Computed properties of BaPbW2O8 (I-4m2)

This crystal was modelled from BaSrMo2O8 (I-4m2) by replacing Mo by W, then replacing Sr by Pb.

Method
The geometry is from HSE06 (our DFT code, 420 eV cutoff) under symmetry constraints. Values from r2SCAN (our DFT code) and the machine-learned potential PET-OMAD-S follow a separate relaxation.

Computing times, on virtual CPUs of a shared AMD EPYC server
Method | k-points | One run
HSE06 (our DFT code) | 5×5×5 | 55 s on 4 CPUs
r2SCAN (our DFT code) | 5×5×5 | 49 s on 1 CPU
r2SCAN+rVV10 (our DFT code) | 5×5×5 | 28 s on 1 CPU
DSH (our DFT code) | 3×3×3 | 83 s on 1 CPU
HSE06+BSE (VASP) | 4×4×4 | not given
PET-OMAD-S | n/a | under 1 s on 1 CPU
One run is the wall time to compute the 12-atom cell from scratch, at fixed geometry with those k-points, plus any analysis of its bands, orbitals and charges, which differs between methods. One run of DSH (our DFT code) leaves out the run for its permittivity. The time of a method with +BSE in its name includes its semilocal bands and screening, but not the run whose gap it borrows.

Spin-orbit coupling is left out of the properties listed below, though the crystal holds Pb and W.

Properties
Band gap (eV): HSE06 gives 5.72, r2SCAN gives 4.79
Formation energy (eV/atom): HSE06 gives −2.256, r2SCAN gives −2.425
Volume per atom (Å³): HSE06 gives 18.47, r2SCAN gives 18.32, PET-OMAD-S gives 18.17
Bulk modulus (GPa): PET-OMAD-S gives 59
Harmonic-mean electron mass (m_e): r2SCAN gives 1.258
Shear modulus (GPa): PET-OMAD-S gives 9

In HSE06 the gap is indirect. The hybrid DSH in our DFT code disagrees on the band gap, giving 7.26 eV. Excitons were added by the Bethe-Salpeter equation (HSE06+BSE, in VASP), on PBEsol bands moved rigidly to the gap of HSE06. In tests, such excitons' binding energies lay up to 35% above those of published calculations. The ions are held still. In a polar crystal their screening weakens the real binding, at times severalfold if it is well under 1 eV. The equation's k-mesh and limited bands can put its refractive index 5% off, or 10% near the absorption edge. HSE06's gap is often 1 to 3 eV too narrow in a wide-gap crystal, and about 1 eV in a thin film, which puts the excitons too low by as much, and an index up to 15% too high. In HSE06+BSE, the lowest direct exciton's binding energy is 1.66 eV, the lowest bright exciton's energy is 4.63 eV and the mean refractive index at 589 nm is 2.01. The binding energy counts from the smallest direct gap, and that exciton is dark or weak.

Stability
At 0 K, HSE06 finds a vibration that is very soft or unstable, though PBEsol in our DFT code finds no imaginary vibration at the zone centre.

Structure
data_BaPbW2O8
_symmetry_space_group_name_H-M 'I-4m2'
_symmetry_Int_Tables_number 119
_cell_length_a 7.92
_cell_length_b 7.92
_cell_length_c 7.067
_cell_angle_alpha 90
_cell_angle_beta 90
_cell_angle_gamma 90
loop_
_atom_site_label
_atom_site_fract_x
_atom_site_fract_y
_atom_site_fract_z
O1 0.1785 0 0.3482
O2 0 0.3245 0.0945
Pb1 0.5 0 0.25
W1 0 0 0.5
W2 0 0.5 0.25
Ba1 0 0 0

Ba has 8 O at 2.66 to 2.84 Å; Pb has 8 O at 2.64 to 2.80 Å; W has 4 O at 1.77 Å.